Orthorhombic LiCaNi2Ga2 from first principles

The starting structure is that of CaCo2Ga3 (Cmcm), with Co replaced by Ni, and the Ga on one of its sites replaced by Li.

Method
VASP relaxed the atoms and the lattice in PBE, with PBE PAW potentials (Li_sv, Ca_pv, Ni_pv, Ga_d), a 520 eV cutoff, Gaussian smearing of 0.1 eV and 4×4×5 k-points along the computed cell's own vectors. The spins are collinear and spin–orbit coupling is left out, so no moment has an orbital part. An atom's moment is the part within a sphere round it, so the atoms' moments needn't add up to the cell's.

Computing times, on virtual CPUs of a shared Intel Xeon server
Method | k-points | Work | Runs | Total CPU time
PBE (VASP) | 4×4×5 | 1 cell of 12 atoms, relaxed | 7 | 3.6 h
A total includes any relaxation, mostly from another method's geometry, and further runs for band edges, spin states, other properties or references, whose cells and meshes can differ.

The PBE formation energy is against the pure elements, each relaxed by the same method, and has no fitted corrections. In a test on known compounds, such values lay typically 0.05 eV per atom from measured enthalpies, and over 0.18 in one case of ten. It doesn't show whether the crystal is stable against other compounds.

Structure
The crystal is orthorhombic, Cmcm (No. 63), with a = 9.630 Å, b = 7.902 Å, c = 5.139 Å. These and the sites are of the conventional cell, and the computed one has 12 atoms.

Element | Site | Position | Spin moment in PBE (μB)
Li | 4c | 0, 0.0287, 3/4 | 0.00
Ca | 4c | 0, 0.3506, 1/4 | 0.00
Ni | 8e | 0.2309, 0, 0 | 0.00
Ga | 8g | 0.3142, 0.2378, 1/4 | 0.00

Results
Property | Method and value
Net spin moment of the 12-atom cell | PBE gives 0.00 μB
Formation energy | PBE gives −0.399 eV/atom
Volume | PBE gives 16.29 Å³ per atom

In PBE the state given has no atom with a moment of 0.1 μB or more, and no gap or one of under 0.1 eV. Its spins started with sizes of 1.5 μB on Ni. The crystal was first relaxed from a start with parallel spins, and two other patterns of signs were then tried at that geometry. Both ended with much the same moments as the first. An order that wasn't tried may lie lower. The relaxation kept the symmetry of the atoms and their starting spins. Any distortions of under 0.02 Å were then averaged out.